Relaxed structures: KNbO3

In KNbO3, one K atom in 6 was replaced by Zr or La. All runs used one cell of 30 atoms, in which the atoms and the lattice relaxed.

Zr substituting for K in KNbO3 (Pm), 1 in 6, spin-polarized, relaxed in PBEsol:
30
Lattice="3.9851 4.0288 4.0105 3.9851 -4.0288 -4.0105 0 3.9667 -7.9611" pbc="T T T"
Nb 2.064 1.871 -9.922
Nb 5.906 1.871 -9.922
O 3.985 2.007 -9.683
K 3.985 -0.09 -7.872
O 1.614 2.253 -7.922
O 6.356 2.253 -7.922
K 3.985 3.984 -7.86
O 3.985 1.99 -6.065
Nb 1.97 2.005 -5.889
Nb 6.001 2.005 -5.889
O 3.985 -2.241 -5.84
O 1.984 4.008 -5.758
O 5.986 4.008 -5.758
K 3.985 -0.005 -3.949
O 2.053 1.936 -3.904
O 5.917 1.936 -3.904
K 3.985 4.005 -3.896
O 1.989 3.982 -1.96
O 5.981 3.982 -1.96
O 1.786 -0.03 -1.905
O 6.184 -0.03 -1.905
O 3.985 1.922 -1.852
Nb 2.023 2.046 -1.938
Nb 5.948 2.046 -1.938
O 3.985 6.018 -1.754
K 3.985 4.024 -0.055
O 1.851 1.891 0.109
O 6.119 1.891 0.109
O 3.985 2.149 1.97
Zr 3.985 3.819 3.22

La substituting for K in KNbO3 (Pm), 1 in 6, relaxed in PBEsol:
30
Lattice="3.9868 3.9987 3.9955 3.9868 -3.9987 -3.9955 0 3.9969 -7.9893" pbc="T T T"
La 3.987 -0.001 -11.933
O 3.987 1.981 -9.959
Nb 1.993 1.998 -9.935
Nb 5.98 1.998 -9.935
K 3.987 -0.003 -7.92
O 1.915 2.055 -7.945
O 6.059 2.055 -7.945
K 3.987 3.997 -7.937
O 3.987 2.024 -5.958
O 1.904 4.004 -6.001
O 6.07 4.004 -6.001
O 3.987 -2.052 -5.879
O 1.993 -0.001 -5.94
O 5.98 -0.001 -5.94
Nb 2.001 1.981 -5.925
Nb 5.972 1.981 -5.925
O 3.987 6.013 -5.916
K 3.987 0.016 -3.941
O 1.982 1.998 -3.943
O 5.992 1.998 -3.943
K 3.987 3.981 -3.945
Nb 2.001 2.016 -1.961
Nb 5.972 2.016 -1.961
O 3.987 6.049 -2.006
O 1.904 -0.007 -1.885
O 6.07 -0.007 -1.885
O 3.987 1.973 -1.928
K 3.987 4 0.034
O 1.915 1.942 0.059
O 6.059 1.942 0.059
